Relaxed structures: Ca2MnNiO6

In Ca2MnNiO6, every Mn atom was replaced by Cu or Cd. Each began in the structure of Ca2MnNiO6, and the atoms and the lattice relaxed within its symmetry.

Ca2CdNiO6 (P4/mmm), held on the lattice of Ca2MnNiO6, spin-polarized, relaxed in PBEsol (VASP):
{"group": "P4/mmm", "cell": {"a": 3.731, "c": 7.307}, "sites": [["Ca", "2g", 0, 0, 0.2691], ["Cd", "1c", 0.5, 0.5, 0], ["Ni", "1d", 0.5, 0.5, 0.5], ["O", "2e", 0, 0.5, 0.5], ["O", "2f", 0, 0.5, 0], ["O", "2h", 0.5, 0.5, 0.2683]]}
